Relaxed structures: Au5Cu4

Films of Au5Cu4 with (001) faces were cut to different thicknesses. Each has the bulk's composition, and bare surfaces. The in-plane lattice was held at the bulk's, and all atoms relaxed.

The (001) surface of Au5Cu4 (I4/mmm), 3.6 Å film, relaxed in r2SCAN:
18
Lattice="8.688 0 0 0 8.688 0 0 0 14.8186" pbc="T T F"
Cu 1.649 1.649 6.476
Cu 7.04 1.649 6.476
Cu 1.649 7.04 6.476
Cu 7.04 7.04 6.476
Au 4.344 1.595 6.582
Au 1.595 4.344 6.582
Au 7.093 4.344 6.582
Au 4.344 7.093 6.582
Au 4.344 4.344 7.187
Au 0 0 7.632
Au 2.749 0 8.236
Au 5.939 0 8.236
Au 0 2.749 8.236
Au 0 5.939 8.236
Cu 2.695 2.695 8.343
Cu 5.993 2.695 8.343
Cu 2.695 5.993 8.343
Cu 5.993 5.993 8.343

The (001) surface of Au5Cu4 (I4/mmm), 3.6 Å film, relaxed in PBEsol:
18
Lattice="8.5032 0 0 0 8.5032 0 0 0 14.8186" pbc="T T F"
Au 4.252 1.469 6.474
Au 1.469 4.252 6.474
Au 7.035 4.252 6.474
Au 4.252 7.035 6.474
Cu 1.509 1.509 6.585
Cu 6.995 1.509 6.585
Cu 1.509 6.995 6.585
Cu 6.995 6.995 6.585
Au 4.252 4.252 6.735
Au 0 0 8.083
Cu 2.743 2.743 8.233
Cu 5.76 2.743 8.233
Cu 2.743 5.76 8.233
Cu 5.76 5.76 8.233
Au 2.783 0 8.345
Au 5.72 0 8.345
Au 0 2.783 8.345
Au 0 5.72 8.345

The (001) surface of Au5Cu4 (I4/mmm), 5.5 Å film, relaxed in r2SCAN:
27
Lattice="8.688 0 0 0 8.688 0 0 0 16.6373" pbc="T T F"
Au 4.344 4.344 6.387
Au 4.344 1.555 6.498
Au 1.555 4.344 6.498
Au 7.133 4.344 6.498
Au 4.344 7.133 6.498
Cu 1.657 1.657 6.771
Cu 7.031 1.657 6.771
Cu 1.657 7.031 6.771
Cu 7.031 7.031 6.771
Au 0 0 8.319
Au 2.847 0 8.319
Au 5.841 0 8.319
Au 0 2.847 8.319
Cu 3.024 3.024 8.319
Cu 5.664 3.024 8.319
Cu 3.024 5.664 8.319
Cu 5.664 5.664 8.319
Au 0 5.841 8.319
Cu 1.657 1.657 9.867
Cu 7.031 1.657 9.867
Cu 1.657 7.031 9.867
Cu 7.031 7.031 9.867
Au 4.344 1.555 10.14
Au 1.555 4.344 10.14
Au 7.133 4.344 10.14
Au 4.344 7.133 10.14
Au 4.344 4.344 10.25

The (001) surface of Au5Cu4 (I4/mmm), 5.5 Å film, relaxed in PBEsol:
27
Lattice="8.5032 0 0 0 8.5032 0 0 0 16.6373" pbc="T T F"
Au 4.252 4.252 6.415
Au 4.252 1.497 6.461
Au 1.497 4.252 6.461
Au 7.006 4.252 6.461
Au 4.252 7.006 6.461
Cu 1.576 1.576 6.707
Cu 6.927 1.576 6.707
Cu 1.576 6.927 6.707
Cu 6.927 6.927 6.707
Au 0 0 8.319
Au 2.793 0 8.319
Au 5.71 0 8.319
Au 0 2.793 8.319
Cu 2.92 2.92 8.319
Cu 5.583 2.92 8.319
Cu 2.92 5.583 8.319
Cu 5.583 5.583 8.319
Au 0 5.71 8.319
Cu 1.576 1.576 9.93
Cu 6.927 1.576 9.93
Cu 1.576 6.927 9.93
Cu 6.927 6.927 9.93
Au 4.252 1.497 10.176
Au 1.497 4.252 10.176
Au 4.252 4.252 10.222
Au 7.006 4.252 10.176
Au 4.252 7.006 10.176

The (001) surface of Au5Cu4 (I4/mmm), 7.3 Å film, relaxed in r2SCAN:
36
Lattice="8.688 0 0 0 8.688 0 0 0 18.4559" pbc="T T F"
Au 4.344 1.566 6.552
Au 1.566 4.344 6.552
Au 4.344 4.344 6.564
Au 7.122 4.344 6.552
Au 4.344 7.122 6.552
Cu 1.699 1.699 6.706
Cu 6.989 1.699 6.706
Cu 1.699 6.989 6.706
Cu 6.989 6.989 6.706
Au 0 0 7.864
Au 2.801 0 8.309
Au 5.887 0 8.309
Au 0 2.801 8.309
Au 0 5.887 8.309
Cu 2.966 2.966 8.427
Cu 5.722 2.966 8.427
Cu 2.966 5.722 8.427
Cu 5.722 5.722 8.427
Cu 1.378 1.378 10.029
Cu 7.31 1.378 10.029
Cu 1.378 7.31 10.029
Cu 7.31 7.31 10.029
Au 4.344 1.543 10.147
Au 1.543 4.344 10.147
Au 7.145 4.344 10.147
Au 4.344 7.145 10.147
Au 4.344 4.344 10.592
Cu 2.645 2.645 11.75
Cu 6.043 2.645 11.75
Cu 2.645 6.043 11.75
Cu 6.043 6.043 11.75
Au 0 0 11.892
Au 2.778 0 11.904
Au 5.91 0 11.904
Au 0 2.778 11.904
Au 0 5.91 11.904

The (001) surface of Au5Cu4 (I4/mmm), 7.3 Å film, relaxed in PBEsol:
36
Lattice="8.5032 0 0 0 8.5032 0 0 0 18.4559" pbc="T T F"
Au 4.252 1.496 6.485
Au 1.496 4.252 6.485
Au 4.252 4.252 6.515
Au 7.007 4.252 6.485
Au 4.252 7.007 6.485
Cu 1.616 1.616 6.642
Cu 6.887 1.616 6.642
Cu 1.616 6.887 6.642
Cu 6.887 6.887 6.642
Au 0 0 7.995
Au 2.75 0 8.31
Au 5.753 0 8.31
Au 0 2.75 8.31
Au 0 5.753 8.31
Cu 2.884 2.884 8.372
Cu 5.619 2.884 8.372
Cu 2.884 5.619 8.372
Cu 5.619 5.619 8.372
Cu 1.368 1.368 10.083
Cu 7.136 1.368 10.083
Au 4.252 1.501 10.146
Au 1.501 4.252 10.146
Au 7.002 4.252 10.146
Au 4.252 7.002 10.146
Cu 1.368 7.136 10.083
Cu 7.136 7.136 10.083
Au 4.252 4.252 10.461
Cu 2.636 2.636 11.814
Cu 5.867 2.636 11.814
Cu 2.636 5.867 11.814
Cu 5.867 5.867 11.814
Au 0 0 11.941
Au 2.756 0 11.971
Au 5.747 0 11.971
Au 0 2.756 11.971
Au 0 5.747 11.971
